Relaxed structures: InAlAsSb

In InAlAsSb, every Al atom was replaced by B or Ga. Each began in the structure of InAlAsSb, and the atoms and the lattice relaxed within its symmetry.

InBAsSb (Pmm2), relaxed in PBEsol (VASP):
{"group": "Pmm2", "cell": {"a": 3.336, "b": 4.021, "c": 6.755}, "sites": [["As", "1c", 0.5, 0, 0.8072], ["B", "1a", 0, 0, 0.9787], ["In", "1d", 0.5, 0.5, 0.5482], ["Sb", "1b", 0, 0.5, 0.1659]]}

InGaAsSb (Pmm2), held on the lattice of InAlAsSb, relaxed in PBEsol (VASP):
{"group": "Pmm2", "cell": {"a": 4.302, "b": 4.345, "c": 6.098}, "sites": [["As", "1c", 0.5, 0, 0.7669], ["Ga", "1a", 0, 0, 0.9844], ["In", "1d", 0.5, 0.5, 0.5184], ["Sb", "1b", 0, 0.5, 0.2303]]}
